Hexagonal Ti2AlSn from first principles

Ti2AlSn was built from Ti2BSn (P63/mmc; itself made from Nb2CSn by substitution) by replacing B by Al.

Structure relaxed by PBEsol in the program Quantum ESPRESSO. Relaxed separately: the machine-learned potential PET-OMat-S.

Computing times, on virtual CPUs of a shared server
Method | k-points | One run
PBEsol (Quantum ESPRESSO) | 13×13×3 | 2.2 min on 8 CPUs
rSCAN (VASP) | 13×13×3 | not given
PET-OMat-S | n/a | under 1 s on 1 CPU
One run is the wall time to compute the 8-atom cell from scratch, at fixed geometry with those k-points, plus any analysis of its bands, orbitals and charges, which differs between methods.

The cell's proportions changed by 41% as it relaxed. A machine-learned potential finds that this structure, once disturbed, distorts and gains at least 9 meV per atom. The density of states is a broadened average over interpolated bands, and can be 20% or more from the value at the Fermi level itself.

{"space_group": "P63/mmc (No. 194)", "abc_angstrom": [3.014, 3.014, 18.261], "angles": [90, 90, 120], "sites": [["Al", "2a", 0, 0, 0], ["Ti", "4f", 0.3333, 0.6667, 0.1225], ["Sn", "2d", 0.6667, 0.3333, 0.25]]}

At 0 K, PET-OMat-S finds it unstable against strain.

Method | Formation energy (eV/atom) | Volume per atom (Å³) | Density of states at E_F (states/eV per atom)
PBEsol | −0.209 | 17.96 | 0.88
PET-OMat-S | −0.168 | 18.69 | n/a

It has no band gap in PBEsol, and the states at the Fermi level are mainly Ti d.